Relaxed structures: Y4As3Sb

In Y4As3Sb, a fraction x of the As atoms was replaced by P. Every composition used one cell of 8 atoms with 3 of these sites, and the atoms and the lattice relaxed.

Y4As2PSb (Cmmm), relaxed in PBEsol (GPAW):
{"group": "Cmmm", "cell": {"a": 8.233, "b": 11.605, "c": 4.083}, "sites": [["As", "4e", 0.25, 0.25, 0], ["P", "2d", 0, 0, 0.5], ["Sb", "2c", 0, 0.5, 0.5], ["Y", "4g", 0.2341, 0, 0], ["Y", "4j", 0, 0.2422, 0.5]]}

Y4AsP2Sb (Cmmm), relaxed in PBEsol (GPAW):
{"group": "Cmmm", "cell": {"a": 8.178, "b": 11.551, "c": 4.069}, "sites": [["As", "2d", 0, 0, 0.5], ["P", "4e", 0.25, 0.25, 0], ["Sb", "2c", 0, 0.5, 0.5], ["Y", "4g", 0.2389, 0, 0], ["Y", "4j", 0, 0.2447, 0.5]]}
